Relaxed structures: ScTaO4

In ScTaO4, one Ta atom in 6 was replaced by Ti, Zr or W. All runs used one cell of 36 atoms, in which the atoms and the lattice relaxed.

ScTaO4 (I41md), relaxed in PBEsol (VASP):
{"group": "I4_1md", "cell": {"a": 6.727, "c": 6.271}, "sites": [["O", "8b", 0, 0.1932, 0.0155], ["O", "8b", 0, 0.1983, 0.488], ["Sc", "4a", 0, 0, 0.7518], ["Ta", "4a", 0, 0, 0.2412]]}

Ti substituting for Ta in ScTaO4 (I41md), 1 in 6, relaxed in PBEsol (VASP):
36
Lattice="-6.7104 0 0 0 -6.7224 0 -3.3552 3.3612 9.3862" pbc="T T T"
Ta -6.71 -3.361 0.063
O -4.691 -3.361 0.064
O -2.02 -3.361 0.064
O -6.71 -4.661 1.472
O -6.71 -2.061 1.472
O -3.355 -5.38 1.632
Ta -3.355 -3.361 1.602
O -3.355 -1.342 1.632
Sc -6.71 0 1.628
O -4.651 -3.361 3.03
O -2.06 -3.361 3.03
Sc -6.71 -3.361 3.143
O -5.362 0 3.209
Ta -3.355 0 3.18
O -1.349 0 3.209
O -3.355 -1.305 4.603
O -3.355 1.305 4.603
Sc -3.355 -3.361 4.685
O -6.71 -4.698 4.773
O -6.71 -2.025 4.773
Ti -6.71 0 4.78
O -7.996 0 6.128
O -5.425 0 6.128
Sc -3.355 0 6.237
O -8.735 -3.361 6.337
Ta -6.71 -3.361 6.275
O -4.686 -3.361 6.337
O -6.71 -2.062 7.727
O -6.71 2.062 7.727
Sc -6.71 0 7.75
Ta -3.355 -3.361 7.906
O -3.355 -1.337 7.893
O -3.355 1.337 7.893
O -8.767 -3.361 9.308
O -4.653 -3.361 9.308
Sc -6.71 -3.361 9.353

Zr substituting for Ta in ScTaO4 (I41md), 1 in 6, relaxed in PBEsol (VASP):
36
Lattice="-6.7374 0 0 0 -6.7634 0 -3.3687 3.3817 9.4511" pbc="T T T"
Ta -6.737 -3.382 0.067
O -4.714 -3.382 0.097
O -2.023 -3.382 0.097
O -6.737 -4.686 1.477
O -6.737 -2.077 1.477
O -3.369 -5.405 1.635
Ta -3.369 -3.382 1.627
O -3.369 -1.358 1.635
Sc -6.737 0 1.551
O -4.666 -3.382 3.058
O -2.071 -3.382 3.058
O -5.36 0 3.118
O -1.378 0 3.118
Sc -6.737 -3.382 3.158
Ta -3.369 0 3.19
O -3.369 -1.305 4.621
O -3.369 1.305 4.621
Sc -3.369 -3.382 4.709
O -6.737 -4.669 4.809
O -6.737 -2.094 4.809
Zr -6.737 0 4.771
Ta -6.737 -3.382 6.347
O -8.067 0 6.302
O -5.408 0 6.302
Sc -3.369 0 6.298
O -8.773 -3.382 6.38
O -4.702 -3.382 6.38
O -6.737 -2.082 7.792
O -6.737 2.082 7.792
Ta -3.369 -3.382 7.929
Sc -6.737 0 7.853
O -3.369 -1.352 7.969
O -3.369 1.352 7.969
O -8.801 -3.382 9.34
O -4.674 -3.382 9.34
Sc -6.737 -3.382 9.428

W substituting for Ta in ScTaO4 (I41md), 1 in 6, spin-polarized, relaxed in PBEsol (VASP):
36
Lattice="-6.7279 0 0 0 -6.7171 0 -3.3639 3.3585 9.3914" pbc="T T T"
Ta -6.728 -3.359 0.051
O -4.699 -3.359 0.07
O -2.029 -3.359 0.07
O -6.728 -4.657 1.474
O -6.728 -2.06 1.474
O -3.364 -5.386 1.639
Ta -3.364 -3.359 1.616
O -3.364 -1.331 1.639
Sc -6.728 0 1.56
O -4.665 -3.359 3.034
O -2.063 -3.359 3.034
Sc -6.728 -3.359 3.115
O -5.398 0 3.237
Ta -3.364 0 3.187
O -1.33 0 3.237
O -3.364 -1.299 4.606
O -3.364 1.299 4.606
Sc -3.364 -3.359 4.687
W -6.728 0 4.734
O -6.728 -4.71 4.772
O -6.728 -2.007 4.772
O -8.021 0 6.139
O -5.434 0 6.139
Sc -3.364 0 6.239
O -8.759 -3.359 6.34
Ta -6.728 -3.359 6.311
O -4.697 -3.359 6.34
O -6.728 -2.058 7.726
O -6.728 2.058 7.726
Sc -6.728 0 7.8
Ta -3.364 -3.359 7.883
O -3.364 -1.331 7.901
O -3.364 1.331 7.901
O -8.793 -3.359 9.304
O -4.663 -3.359 9.304
Sc -6.728 -3.359 9.377
